Computed properties of Pb4C3Ge (P3m1)

This crystal was built from Si4C3Ge (P3m1; itself made from SiC by substitution) by replacing Si by Pb.

Structure relaxed by rev-vdW-DF2 in the program VASP. Relaxed separately: LDA (GPAW).

Computing times, on virtual CPUs of a shared server
Method | k-points | One run
rev-vdW-DF2 (VASP) | 11×11×2 | not given
LDA (GPAW) | 11×11×2 | 2.6 min on 2 CPUs
r2SCAN (GPAW) | 11×11×2 | 4.4 min on 6 CPUs
One run is the wall time to compute the 8-atom cell from scratch, at fixed geometry with those k-points, plus any analysis of its bands, orbitals and charges, which differs between methods.

The cell's proportions changed by 24% as it relaxed. A machine-learned potential finds that this structure, once disturbed, distorts and gains at least 46 meV per atom. The density of states is a broadened average over interpolated bands, and can be 20% or more from the value at the Fermi level itself. The formation energy's elemental references include diamond-cubic C.

The crystal is trigonal (P3m1). Its primitive cell in extended XYZ format, in Å:
8
Lattice="3.8947 0 0 -1.9473 3.3729 0 0 0 13.369" pbc="T T T"
C 1.947 1.124 9.731
C 0 2.249 3.628
C 0 0 6.691
Pb 1.947 1.124 12.041
Pb 0 2.249 5.987
Pb 0 0 9.004
Pb 0 0 2.942
Ge 0 0 0.137

Property | Method and value
Formation energy (eV/atom) | rev-vdW-DF2 gives 1.264, LDA gives 1.276
Volume per atom (Å³) | rev-vdW-DF2 gives 21.95, LDA gives 20.46
Density of states at E_F (states/eV per atom) | rev-vdW-DF2 gives 0.29, LDA gives 0.27

It has no band gap in rev-vdW-DF2.

In rev-vdW-DF2 it is unstable against its elements.